Relaxed structures: Ag2SiTeO6

In Ag2SiTeO6, every Si atom was replaced by Ge, Zr or Sn. Each began in the structure of Ag2SiTeO6, and the atoms and the lattice relaxed within its symmetry.

Ag2SiTeO6 (R3), relaxed in HSE06:
{"group": "R3", "cell": {"a": 4.981, "c": 17.282}, "sites": [["Ag", "3a", 0, 0, 0.0086], ["Ag", "3a", 0, 0, 0.7253], ["O", "9b", 0.0606, 0.348, 0.1413], ["O", "9b", 0.0628, 0.7081, 0.2612], ["Si", "3a", 0, 0, 0.5325], ["Te", "3a", 0, 0, 0.2029]]}

Ag2SiTeO6 (R3), relaxed in r2SCAN+D3(BJ)-ATM:
{"group": "R3", "cell": {"a": 4.969, "c": 17.079}, "sites": [["Ag", "3a", 0, 0, 0.2771], ["Ag", "3a", 0, 0, 0.9883], ["O", "9b", 0.0158, 0.3926, 0.1931], ["O", "9b", 0.0231, 0.6289, 0.0712], ["Si", "3a", 0, 0, 0.4679], ["Te", "3a", 0, 0, 0.7968]]}

Ag2GeTeO6 (R3), unstable to distortion according to a learned potential, relaxed in PBEsol:
{"group": "R3", "cell": {"a": 5.137, "c": 16.784}, "sites": [["Ag", "3a", 0, 0, 0.0088], ["Ag", "3a", 0, 0, 0.7247], ["Ge", "3a", 0, 0, 0.5311], ["O", "9b", 0.0495, 0.3334, 0.1363], ["O", "9b", 0.0563, 0.712, 0.2665], ["Te", "3a", 0, 0, 0.204]]}

Ag2GeTeO6 (R3), unstable to distortion according to a learned potential, relaxed in r2SCAN:
{"group": "R3", "cell": {"a": 5.115, "c": 17.044}, "sites": [["Ag", "3a", 0, 0, 0.0101], ["Ag", "3a", 0, 0, 0.7238], ["Ge", "3a", 0, 0, 0.5312], ["O", "9b", 0.0002, 0.3837, 0.8046], ["O", "9b", 0.0558, 0.7128, 0.2647], ["Te", "3a", 0, 0, 0.2038]]}

Ag2GeTeO6 (R3), unstable to distortion according to a learned potential, relaxed in r2SCAN+D3(BJ)-ATM:
{"group": "R3", "cell": {"a": 5.104, "c": 16.963}, "sites": [["Ag", "3a", 0, 0, 0.2765], ["Ag", "3a", 0, 0, 0.9896], ["Ge", "3a", 0, 0, 0.4688], ["O", "9b", 0.0097, 0.6209, 0.0683], ["O", "9b", 0.05, 0.3334, 0.529], ["Te", "3a", 0, 0, 0.7961]]}

Ag2ZrTeO6 (R3), unstable to distortion according to a learned potential, relaxed in PBEsol:
{"group": "R3", "cell": {"a": 5.48, "c": 15.773}, "sites": [["Ag", "3a", 0, 0, 0.7305], ["Ag", "3a", 0, 0, 0.9969], ["O", "9b", 0.0082, 0.61, 0.9397], ["O", "9b", 0.029, 0.3013, 0.1329], ["Te", "3a", 0, 0, 0.2078], ["Zr", "3a", 0, 0, 0.5241]]}

Ag2ZrTeO6 (R3), unstable to distortion according to a learned potential, relaxed in r2SCAN:
{"group": "R3", "cell": {"a": 5.476, "c": 16.116}, "sites": [["Ag", "3a", 0, 0, 0.7287], ["Ag", "3a", 0, 0, 0.9998], ["O", "9b", 0.0114, 0.6105, 0.9377], ["O", "9b", 0.0287, 0.2994, 0.1345], ["Te", "3a", 0, 0, 0.2074], ["Zr", "3a", 0, 0, 0.5244]]}

Ag2ZrTeO6 (R3), unstable to distortion according to a learned potential, relaxed in r2SCAN+D3(BJ)-ATM:
{"group": "R3", "cell": {"a": 5.469, "c": 15.972}, "sites": [["Ag", "3a", 0, 0, 0.0009], ["Ag", "3a", 0, 0, 0.2712], ["O", "9b", 0.0626, 0.3675, 0.5326], ["O", "9b", 0.068, 0.7235, 0.3949], ["Te", "3a", 0, 0, 0.7924], ["Zr", "3a", 0, 0, 0.4759]]}

Ag2SnTeO6 (R3), unstable to distortion according to a learned potential, relaxed in PBEsol:
{"group": "R3", "cell": {"a": 5.397, "c": 16.278}, "sites": [["Ag", "3a", 0, 0, 0.0024], ["Ag", "3a", 0, 0, 0.7299], ["O", "9b", 0.0086, 0.6182, 0.9375], ["O", "9b", 0.0245, 0.391, 0.7993], ["Sn", "3a", 0, 0, 0.5293], ["Te", "3a", 0, 0, 0.2051]]}

Ag2SnTeO6 (R3), unstable to distortion according to a learned potential, relaxed in r2SCAN:
{"group": "R3", "cell": {"a": 5.374, "c": 16.621}, "sites": [["Ag", "3a", 0, 0, 0.2721], ["Ag", "3a", 0, 0, 0.995], ["O", "9b", 0.0587, 0.7151, 0.3981], ["O", "9b", 0.0589, 0.3582, 0.532], ["Sn", "3a", 0, 0, 0.4704], ["Te", "3a", 0, 0, 0.7952]]}

Ag2SnTeO6 (R3), unstable to distortion according to a learned potential, relaxed in r2SCAN+D3(BJ)-ATM:
{"group": "R3", "cell": {"a": 5.365, "c": 16.512}, "sites": [["Ag", "3a", 0, 0, 0.0048], ["Ag", "3a", 0, 0, 0.7276], ["O", "9b", 0.0101, 0.6179, 0.9358], ["O", "9b", 0.0249, 0.3919, 0.801], ["Sn", "3a", 0, 0, 0.5294], ["Te", "3a", 0, 0, 0.2049]]}

Ag2GeTeO6 (R3), held on the lattice of Ag2SiTeO6, relaxed in HSE06:
{"group": "R3", "cell": {"a": 4.981, "c": 17.292}, "sites": [["Ag", "3a", 0, 0, 0.0124], ["Ag", "3a", 0, 0, 0.722], ["Ge", "3a", 0, 0, 0.5315], ["O", "9b", 0.0004, 0.379, 0.8057], ["O", "9b", 0.0504, 0.708, 0.2635], ["Te", "3a", 0, 0, 0.2036]]}

Ag2GeTeO6 (R3), held on the lattice of Ag2SiTeO6, relaxed in PBEsol:
{"group": "R3", "cell": {"a": 4.996, "c": 16.954}, "sites": [["Ag", "3a", 0, 0, 0.0137], ["Ag", "3a", 0, 0, 0.7206], ["Ge", "3a", 0, 0, 0.5308], ["O", "9b", 0.0429, 0.3339, 0.1367], ["O", "9b", 0.0494, 0.7041, 0.2658], ["Te", "3a", 0, 0, 0.2041]]}

Ag2GeTeO6 (R3), held on the lattice of Ag2SiTeO6, relaxed in r2SCAN:
{"group": "R3", "cell": {"a": 4.98, "c": 17.16}, "sites": [["Ag", "3a", 0, 0, 0.2798], ["Ag", "3a", 0, 0, 0.9857], ["Ge", "3a", 0, 0, 0.4689], ["O", "9b", 0.0004, 0.3769, 0.1952], ["O", "9b", 0.0106, 0.6282, 0.069], ["Te", "3a", 0, 0, 0.7961]]}

Ag2GeTeO6 (R3), held on the lattice of Ag2SiTeO6, relaxed in r2SCAN+D3(BJ)-ATM:
{"group": "R3", "cell": {"a": 4.969, "c": 17.079}, "sites": [["Ag", "3a", 0, 0, 0.2801], ["Ag", "3a", 0, 0, 0.9854], ["Ge", "3a", 0, 0, 0.469], ["O", "9b", 0.0004, 0.3766, 0.1954], ["O", "9b", 0.0107, 0.6287, 0.0687], ["Te", "3a", 0, 0, 0.796]]}
